Relaxed structures: HfNbTi2O8

In HfNbTi2O8, every Ti atom was replaced by Si, Ge or Sn. Each began in the structure of HfNbTi2O8, and the atoms and the lattice relaxed within its symmetry.

HfNbGe2O8 (P-4m2), held on the lattice of HfNbTi2O8, relaxed in PBE (VASP):
{"group": "P-4m2", "cell": {"a": 3.493, "c": 10.441}, "sites": [["Ge", "2f", 0.5, 0.5, 0.2573], ["Hf", "1d", 0, 0, 0.5], ["Nb", "1a", 0, 0, 0], ["O", "2g", 0, 0.5, 0.0802], ["O", "2g", 0, 0.5, 0.3332], ["O", "2g", 0, 0.5, 0.5928], ["O", "2g", 0, 0.5, 0.8372]]}
